Relaxed structures: ZrTa4C5

A uniaxial stress strained ZrTa4C5 along [0001]. Positive strain is tensile. Indices refer to the conventional cell of the ordered crystal (R-3m). On the cubic axes of the simpler crystal in which Zr and Ta aren't told apart, [0001] is of the type <111>. The atoms and the rest of the lattice relaxed, so that the only stress is the imposed one.

ZrTa4C5 (R-3m), +0.8% uniaxial strain along [0001], relaxed in r2SCAN (VASP):
{"group": "R-3m", "cell": {"a": 3.183, "c": 39.417}, "sites": [["C", "3a", 0, 0, 0], ["C", "6c", 0, 0, 0.2029], ["C", "6c", 0, 0, 0.3987], ["Ta", "6c", 0, 0, 0.0984], ["Ta", "6c", 0, 0, 0.3004], ["Zr", "3b", 0, 0, 0.5]]}

ZrTa4C5 (R-3m), +0.8% uniaxial strain along [0001], relaxed in PBEsol (VASP):
{"group": "R-3m", "cell": {"a": 3.163, "c": 39.172}, "sites": [["C", "3a", 0, 0, 0], ["C", "6c", 0, 0, 0.2028], ["C", "6c", 0, 0, 0.3988], ["Ta", "6c", 0, 0, 0.0984], ["Ta", "6c", 0, 0, 0.3004], ["Zr", "3b", 0, 0, 0.5]]}

ZrTa4C5 (R-3m), +1.6% uniaxial strain along [0001], relaxed in r2SCAN (VASP):
{"group": "R-3m", "cell": {"a": 3.176, "c": 39.73}, "sites": [["C", "3a", 0, 0, 0], ["C", "6c", 0, 0, 0.2029], ["C", "6c", 0, 0, 0.3987], ["Ta", "6c", 0, 0, 0.0984], ["Ta", "6c", 0, 0, 0.3004], ["Zr", "3b", 0, 0, 0.5]]}

ZrTa4C5 (R-3m), +1.6% uniaxial strain along [0001], relaxed in PBEsol (VASP):
{"group": "R-3m", "cell": {"a": 3.157, "c": 39.483}, "sites": [["C", "3a", 0, 0, 0], ["C", "6c", 0, 0, 0.2028], ["C", "6c", 0, 0, 0.3988], ["Ta", "6c", 0, 0, 0.0984], ["Ta", "6c", 0, 0, 0.3005], ["Zr", "3b", 0, 0, 0.5]]}

ZrTa4C5 (R-3m), +2.4% uniaxial strain along [0001], relaxed in r2SCAN (VASP):
{"group": "R-3m", "cell": {"a": 3.17, "c": 40.043}, "sites": [["C", "3a", 0, 0, 0], ["C", "6c", 0, 0, 0.203], ["C", "6c", 0, 0, 0.3987], ["Ta", "6c", 0, 0, 0.0985], ["Ta", "6c", 0, 0, 0.3005], ["Zr", "3b", 0, 0, 0.5]]}

ZrTa4C5 (R-3m), +2.4% uniaxial strain along [0001], relaxed in PBEsol (VASP):
{"group": "R-3m", "cell": {"a": 3.15, "c": 39.794}, "sites": [["C", "3a", 0, 0, 0], ["C", "6c", 0, 0, 0.2029], ["C", "6c", 0, 0, 0.3988], ["Ta", "6c", 0, 0, 0.0985], ["Ta", "6c", 0, 0, 0.3005], ["Zr", "3b", 0, 0, 0.5]]}

ZrTa4C5 (R-3m), +2.4% uniaxial strain along [0001], other dimensions held, relaxed in r2SCAN (VASP):
{"group": "R-3m", "cell": {"a": 3.189, "c": 40.043}, "sites": [["C", "3a", 0, 0, 0], ["C", "6c", 0, 0, 0.203], ["C", "6c", 0, 0, 0.3987], ["Ta", "6c", 0, 0, 0.0984], ["Ta", "6c", 0, 0, 0.3005], ["Zr", "3b", 0, 0, 0.5]]}

ZrTa4C5 (R-3m), +2.4% uniaxial strain along [0001], other dimensions held, relaxed in PBEsol (VASP):
{"group": "R-3m", "cell": {"a": 3.17, "c": 39.794}, "sites": [["C", "3a", 0, 0, 0], ["C", "6c", 0, 0, 0.2029], ["C", "6c", 0, 0, 0.3988], ["Ta", "6c", 0, 0, 0.0984], ["Ta", "6c", 0, 0, 0.3005], ["Zr", "3b", 0, 0, 0.5]]}
